Relaxed structures: AgGaSe2

In AgGaSe2, one Ag atom in 8 was replaced by Sn, Sb or Te. All runs used one cell of 32 atoms, in which the atoms and the lattice relaxed.

Sn substituting for Ag in AgGaSe2 (I-42d), 1 in 8, relaxed in r2SCAN:
{"group": "I-4", "cell": {"a": 8.639, "c": 22.065}, "sites": [["Ag", "2a", 0, 0, 0], ["Ag", "2b", 0, 0, 0.5], ["Ag", "2c", 0, 0.5, 0.25], ["Ag", "8g", 0.243, 0.7509, 0.124], ["Ga", "4e", 0, 0, 0.2484], ["Ga", "4f", 0, 0.5, 0.5012], ["Ga", "8g", 0.2431, 0.2523, 0.1218], ["Se", "8g", 0.0142, 0.7322, 0.4392], ["Se", "8g", 0.0161, 0.7346, 0.9375], ["Se", "8g", 0.0171, 0.2174, 0.6811], ["Se", "8g", 0.0177, 0.2357, 0.1878], ["Sn", "2d", 0, 0.5, 0.75]]}

Sn substituting for Ag in AgGaSe2 (I-42d), 1 in 8, relaxed in PBEsol:
{"group": "I-4", "cell": {"a": 8.483, "c": 22.336}, "sites": [["Ag", "2a", 0, 0, 0], ["Ag", "2b", 0, 0, 0.5], ["Ag", "2c", 0, 0.5, 0.25], ["Ag", "8g", 0.244, 0.7524, 0.1245], ["Ga", "4e", 0, 0, 0.2479], ["Ga", "4f", 0, 0.5, 0.5012], ["Ga", "8g", 0.242, 0.2532, 0.1212], ["Se", "8g", 0.009, 0.7359, 0.4392], ["Se", "8g", 0.0127, 0.7385, 0.9377], ["Se", "8g", 0.0139, 0.2403, 0.1876], ["Se", "8g", 0.0147, 0.2184, 0.6806], ["Sn", "2d", 0, 0.5, 0.75]]}

Sb substituting for Ag in AgGaSe2 (I-42d), 1 in 8, relaxed in r2SCAN:
32
Lattice="6.2125 -6.1392 -0.0528 -6.0484 -5.9748 0.0333 0.1636 -6.0752 -10.8698" pbc="T T T"
Ag 6.266 -12.241 -10.843
Ag -0.398 -12.63 -10.514
Se 2.467 -13.222 -10
Se 1.964 -7.605 -9.597
Se -1.517 -10.528 -9.412
Se 4.744 -10.47 -9.43
Sb 0.098 -14.286 -8.44
Ga 3.485 -12.185 -8.106
Ga -2.934 -12.027 -8.097
Ag 0.275 -8.976 -8.146
Se 1.673 -10.992 -6.938
Se -4.557 -10.801 -6.858
Se -1.39 -7.494 -6.68
Se -1.611 -13.38 -6.542
Ga 0.236 -12.215 -5.382
Ag -2.985 -9.303 -5.402
Ga 0.201 -6.184 -5.398
Ag 3.064 -9.484 -5.29
Se -1.074 -10.643 -4.082
Se -4.557 -7.559 -4.073
Se -1.104 -4.585 -4.09
Se 1.561 -7.651 -4.032
Ag -3.091 -5.716 -2.794
Ga 0.173 -9.092 -2.685
Ag 3.143 -5.939 -2.652
Ga 0.19 -3.067 -2.687
Se -1.613 -7.821 -1.654
Se 4.801 -7.862 -1.539
Se 1.645 -10.385 -1.252
Se 1.472 -4.486 -1.22
Ga 3.097 -3.102 -0.09
Ga -2.872 -2.96 0.003

Sb substituting for Ag in AgGaSe2 (I-42d), 1 in 8, relaxed in PBEsol:
32
Lattice="6.0638 -6.0042 -0.0441 -5.9259 -5.8663 0.0656 0.169 -5.9157 -10.9942" pbc="T T T"
Ag 6.146 -11.919 -10.948
Ag -0.296 -12.299 -10.641
Se 2.419 -12.837 -10.138
Se 1.873 -7.426 -9.691
Se -1.451 -10.29 -9.502
Se 4.72 -10.212 -9.506
Sb 0.147 -13.883 -8.494
Ga 3.429 -11.911 -8.166
Ga -2.9 -11.742 -8.161
Ag 0.272 -8.769 -8.208
Se 1.582 -10.751 -7.009
Se -4.543 -10.502 -6.928
Se -1.372 -7.402 -6.726
Se -1.647 -13.14 -6.583
Ga 0.201 -6.057 -5.453
Ga 0.183 -11.974 -5.408
Ag 2.971 -9.306 -5.378
Ag -2.961 -9.122 -5.448
Se -1.141 -10.414 -4.093
Se 1.571 -7.503 -4.07
Se -4.421 -7.408 -4.091
Se -1.121 -4.484 -4.123
Ag -3.005 -5.627 -2.794
Ga 0.147 -8.894 -2.697
Ag 3.066 -5.828 -2.671
Ga 0.193 -2.988 -2.709
Se -1.584 -7.605 -1.586
Se 4.684 -7.633 -1.522
Se 1.59 -10.221 -1.263
Se 1.428 -4.444 -1.223
Ga 3.041 -3.052 -0.058
Ga -2.814 -2.912 0.002

Te substituting for Ag in AgGaSe2 (I-42d), 1 in 8, relaxed in r2SCAN:
32
Lattice="6.1663 -6.1339 0.0846 -6.0559 -6.0229 -0.0463 -0.0639 -6.0431 -10.8006" pbc="T T T"
Ag -5.688 -12.026 -10.825
Ga 3.038 -15.12 -10.71
Ag 0.217 -12.134 -10.682
Se 3.85 -11.031 -9.93
Se -1.775 -10.606 -9.563
Se 1.589 -13.856 -9.199
Se 1.713 -7.639 -9.23
Te -0.088 -16.391 -8.459
Ga 2.868 -12.167 -7.996
Ga -2.921 -12.092 -8.029
Ag -0.153 -9.23 -8.046
Se -1.291 -13.373 -6.853
Se -1.48 -7.186 -6.868
Se -4.286 -10.719 -6.558
Se 1.573 -10.681 -6.615
Ag 3.205 -8.883 -5.374
Ga 0.009 -5.954 -5.354
Ga -0.007 -12.021 -5.347
Ag -2.852 -8.746 -5.261
Se -4.87 -7.456 -4.092
Se -1.418 -4.47 -4.087
Se -1.359 -10.549 -3.969
Se 1.29 -7.546 -4.039
Ag -2.971 -6.205 -2.76
Ga -0.131 -2.97 -2.697
Ga 0.023 -9.08 -2.642
Ag 3.034 -6.181 -2.578
Se 1.725 -10.346 -1.471
Se 1.458 -4.261 -1.421
Se -1.432 -7.718 -1.25
Se 4.685 -7.713 -1.167
Ga 2.935 -2.951 -0.005

Te substituting for Ag in AgGaSe2 (I-42d), 1 in 8, relaxed in PBEsol:
32
Lattice="6.0472 -6.0068 0.0607 -5.9396 -5.8993 -0.0658 -0.058 -5.9575 -10.9624" pbc="T T T"
Ag -5.608 -11.786 -10.973
Ga 2.982 -14.838 -10.9
Ag 0.187 -11.953 -10.856
Se 3.764 -10.915 -10.115
Se -1.682 -10.421 -9.715
Se 1.488 -13.642 -9.358
Se 1.649 -7.519 -9.396
Te -0.073 -16.116 -8.615
Ga -2.845 -11.893 -8.182
Ag -0.157 -9.05 -8.18
Ga 2.771 -11.938 -8.129
Se -1.216 -13.186 -7
Se -1.423 -7.064 -6.995
Se -4.166 -10.471 -6.701
Se 1.533 -10.415 -6.732
Ga -0.02 -11.784 -5.457
Ag 3.15 -8.709 -5.486
Ag -2.793 -8.553 -5.389
Ga 0.036 -5.834 -5.44
Se -4.735 -7.317 -4.165
Se -1.428 -4.388 -4.166
Se -1.388 -10.33 -4.071
Se 1.337 -7.405 -4.113
Ag -2.913 -6.074 -2.821
Ga 0.031 -8.912 -2.716
Ga -0.133 -2.927 -2.735
Ag 2.978 -6.041 -2.625
Se 1.705 -10.191 -1.509
Se 1.424 -4.24 -1.433
Se -1.397 -7.525 -1.315
Se 4.608 -7.503 -1.213
Ga 2.883 -2.896 -0.022

Te substituting for Ag in AgGaSe2 (I-42d), 1 in 8, relaxed in r2SCAN+D3(BJ)-ATM:
32
Lattice="6.1444 -6.1138 0.0959 -6.0321 -6.0008 -0.0481 -0.0751 -6.0136 -10.7059" pbc="T T T"
Ga 3.012 -15.056 -10.6
Ag 0.238 -12.08 -10.58
Se 3.827 -10.986 -9.848
Se -1.781 -10.572 -9.497
Se 1.567 -13.806 -9.09
Se 1.681 -7.61 -9.13
Te -0.097 -16.331 -8.372
Ga -2.922 -12.041 -7.955
Ag -0.175 -9.219 -7.968
Ga 2.852 -12.112 -7.915
Se -1.278 -13.321 -6.808
Se -1.472 -7.152 -6.82
Se -4.268 -10.658 -6.49
Se 1.569 -10.623 -6.54
Ga -0.013 -11.967 -5.297
Ag 3.207 -8.83 -5.313
Ga 0.005 -5.92 -5.308
Ag -2.828 -8.692 -5.204
Se -4.864 -7.428 -4.066
Se 1.275 -7.521 -4.006
Se -1.435 -4.457 -4.048
Se -1.373 -10.513 -3.923
Ag -2.965 -6.21 -2.73
Ga -0.143 -2.961 -2.674
Ga 0.015 -9.05 -2.61
Ag 3.011 -6.179 -2.545
Se 1.726 -10.308 -1.462
Se 1.456 -4.241 -1.415
Se -1.418 -7.681 -1.218
Se 4.669 -7.678 -1.138
Ag -5.588 -5.971 -0.043
Ga 2.922 -2.935 0.006
